Relaxed structures: GaAl3Sb4

In GaAl3Sb4, one Sb atom in 16 (site 1 of 4) was replaced by Si or Ge. All runs used one cell of 32 atoms, in which the atoms and the lattice relaxed.

Si substituting for Sb (site 1 of 4) in GaAl3Sb4 (R3m), 1 in 16, relaxed in r2SCAN (VASP):
{"group": "R3m", "cell": {"a": 8.671, "c": 42.655}, "sites": [["Al", "3a", 0, 0, 0.0006], ["Al", "3a", 0, 0, 0.4998], ["Al", "3a", 0, 0, 0.745], ["Al", "9b", 0.0004, 0.5002, 0.4996], ["Al", "9b", 0.002, 0.501, 0.7494], ["Al", "9b", 0.1782, 0.3565, 0.335], ["Ga", "3a", 0, 0, 0.2505], ["Ga", "9b", 0.0013, 0.5007, 0.25], ["Sb", "3a", 0, 0, 0.1881], ["Sb", "3a", 0, 0, 0.4373], ["Sb", "3a", 0, 0, 0.9378], ["Sb", "9b", 0.0046, 0.5023, 0.437], ["Sb", "9b", 0.1667, 0.3334, 0.5213], ["Sb", "9b", 0.1671, 0.3343, 0.272], ["Sb", "9b", 0.1686, 0.3372, 0.0203], ["Si", "3a", 0, 0, 0.6875]]}

Si substituting for Sb (site 1 of 4) in GaAl3Sb4 (R3m), 1 in 16, relaxed in PBEsol (VASP):
{"group": "R3m", "cell": {"a": 8.647, "c": 42.541}, "sites": [["Al", "3a", 0, 0, 0.0007], ["Al", "3a", 0, 0, 0.4997], ["Al", "3a", 0, 0, 0.7449], ["Al", "9b", 0.0003, 0.5001, 0.4996], ["Al", "9b", 0.0022, 0.5011, 0.7494], ["Al", "9b", 0.1783, 0.3566, 0.3349], ["Ga", "3a", 0, 0, 0.2506], ["Ga", "9b", 0.0012, 0.5006, 0.25], ["Sb", "3a", 0, 0, 0.1882], ["Sb", "3a", 0, 0, 0.4373], ["Sb", "3a", 0, 0, 0.9379], ["Sb", "9b", 0.005, 0.5025, 0.437], ["Sb", "9b", 0.1667, 0.3334, 0.5214], ["Sb", "9b", 0.1671, 0.3342, 0.2719], ["Sb", "9b", 0.1689, 0.3378, 0.0202], ["Si", "3a", 0, 0, 0.6874]]}

Ge substituting for Sb (site 1 of 4) in GaAl3Sb4 (R3m), 1 in 16, relaxed in r2SCAN (VASP):
{"group": "R3m", "cell": {"a": 8.676, "c": 42.681}, "sites": [["Al", "3a", 0, 0, 0.0005], ["Al", "3a", 0, 0, 0.4998], ["Al", "3a", 0, 0, 0.7455], ["Al", "9b", 0.0003, 0.5001, 0.4997], ["Al", "9b", 0.0018, 0.5009, 0.7495], ["Al", "9b", 0.1772, 0.3544, 0.3347], ["Ga", "3a", 0, 0, 0.2504], ["Ga", "9b", 0.0012, 0.5006, 0.25], ["Ge", "3a", 0, 0, 0.6876], ["Sb", "3a", 0, 0, 0.188], ["Sb", "3a", 0, 0, 0.4373], ["Sb", "3a", 0, 0, 0.9377], ["Sb", "9b", 0.004, 0.502, 0.4371], ["Sb", "9b", 0.1667, 0.3334, 0.5212], ["Sb", "9b", 0.167, 0.334, 0.2718], ["Sb", "9b", 0.1684, 0.3368, 0.0204]]}

Ge substituting for Sb (site 1 of 4) in GaAl3Sb4 (R3m), 1 in 16, relaxed in PBEsol (VASP):
{"group": "R3m", "cell": {"a": 8.652, "c": 42.569}, "sites": [["Al", "3a", 0, 0, 0.2546], ["Al", "3a", 0, 0, 0.5002], ["Al", "3a", 0, 0, 0.9994], ["Al", "9b", 0.0213, 0.5106, 0.9986], ["Al", "9b", 0.1668, 0.3335, 0.8337], ["Al", "9b", 0.1677, 0.3353, 0.5839], ["Ga", "3a", 0, 0, 0.7496], ["Ga", "9b", 0.1672, 0.3344, 0.0833], ["Ge", "3a", 0, 0, 0.3125], ["Sb", "3a", 0, 0, 0.0622], ["Sb", "3a", 0, 0, 0.5627], ["Sb", "3a", 0, 0, 0.8118], ["Sb", "9b", 0.0001, 0.5, 0.812], ["Sb", "9b", 0.0006, 0.5003, 0.0615], ["Sb", "9b", 0.0042, 0.5021, 0.3131], ["Sb", "9b", 0.1689, 0.3377, 0.8962]]}
